Relaxed structures: Ga4NAs3

One point defect at a time was put into Ga4NAs3: N vacancy; As vacancy (site 2 of 2). The perfect cell has 32 atoms. Its lattice was held, and the atoms relaxed.

A neutral N vacancy in Ga4NAs3 (Amm2), 32-atom cell, relaxed in r2SCAN:
{"group": "Imm2", "cell": {"a": 7.644, "b": 15.262, "c": 10.763}, "sites": [["As", "2a", 0, 0, 0.6257], ["As", "2b", 0, 0.5, 0.6395], ["As", "4d", 0, 0.2485, 0.6301], ["As", "8e", 0.2449, 0.3732, 0.3755], ["As", "8e", 0.2469, 0.3772, 0.8735], ["Ga", "4c", 0.2006, 0, 0.2329], ["Ga", "4c", 0.2252, 0.5, 0.2385], ["Ga", "4d", 0, 0.126, 0.4973], ["Ga", "4d", 0, 0.165, 0.0018], ["Ga", "4d", 0, 0.3767, 0.509], ["Ga", "4d", 0, 0.3831, 0.0269], ["Ga", "8e", 0.2183, 0.249, 0.2374], ["N", "2b", 0, 0.5, 0.1332], ["N", "4d", 0, 0.2588, 0.1274]]}

A neutral N vacancy in Ga4NAs3 (Amm2), 32-atom cell, relaxed in PBEsol:
{"group": "Imm2", "cell": {"a": 7.643, "b": 15.203, "c": 10.747}, "sites": [["As", "2a", 0, 0, 0.6438], ["As", "2b", 0, 0.5, 0.6244], ["As", "4d", 0, 0.2522, 0.6294], ["As", "8e", 0.2439, 0.1211, 0.8708], ["As", "8e", 0.2479, 0.1263, 0.3772], ["Ga", "4c", 0.1918, 0.5, 0.2244], ["Ga", "4c", 0.2242, 0, 0.2382], ["Ga", "4d", 0, 0.1177, 0.0291], ["Ga", "4d", 0, 0.1222, 0.5084], ["Ga", "4d", 0, 0.3413, 0.0118], ["Ga", "4d", 0, 0.3741, 0.4929], ["Ga", "8e", 0.218, 0.2505, 0.238], ["N", "2a", 0, 0, 0.1336], ["N", "4d", 0, 0.2405, 0.129]]}

A neutral As vacancy (site 2 of 2) in Ga4NAs3 (Amm2), 32-atom cell, relaxed in r2SCAN:
{"group": "Imm2", "cell": {"a": 7.644, "b": 15.262, "c": 10.763}, "sites": [["As", "2a", 0, 0, 0.6247], ["As", "4d", 0, 0.2531, 0.6245], ["As", "8e", 0.239, 0.3775, 0.3835], ["As", "8e", 0.2418, 0.3755, 0.864], ["Ga", "4c", 0.21, 0, 0.2272], ["Ga", "4c", 0.2196, 0.5, 0.2381], ["Ga", "4d", 0, 0.125, 0.4885], ["Ga", "4d", 0, 0.1261, 0.0199], ["Ga", "4d", 0, 0.3774, 0.027], ["Ga", "4d", 0, 0.4031, 0.5298], ["Ga", "8e", 0.2147, 0.2549, 0.236], ["N", "2a", 0, 0, 0.1201], ["N", "2b", 0, 0.5, 0.1284], ["N", "4d", 0, 0.2557, 0.1268]]}

A neutral As vacancy (site 2 of 2) in Ga4NAs3 (Amm2), 32-atom cell, relaxed in PBEsol:
{"group": "Imm2", "cell": {"a": 7.643, "b": 15.203, "c": 10.747}, "sites": [["As", "2a", 0, 0, 0.6268], ["As", "4d", 0, 0.2521, 0.625], ["As", "8e", 0.2349, 0.3773, 0.3859], ["As", "8e", 0.2406, 0.3761, 0.8626], ["Ga", "4c", 0.214, 0, 0.2214], ["Ga", "4c", 0.2177, 0.5, 0.2393], ["Ga", "4d", 0, 0.124, 0.4865], ["Ga", "4d", 0, 0.1258, 0.0185], ["Ga", "4d", 0, 0.3774, 0.0268], ["Ga", "4d", 0, 0.4055, 0.5378], ["Ga", "8e", 0.2133, 0.2554, 0.2358], ["N", "2a", 0, 0, 0.117], ["N", "2b", 0, 0.5, 0.1279], ["N", "4d", 0, 0.2558, 0.1257]]}
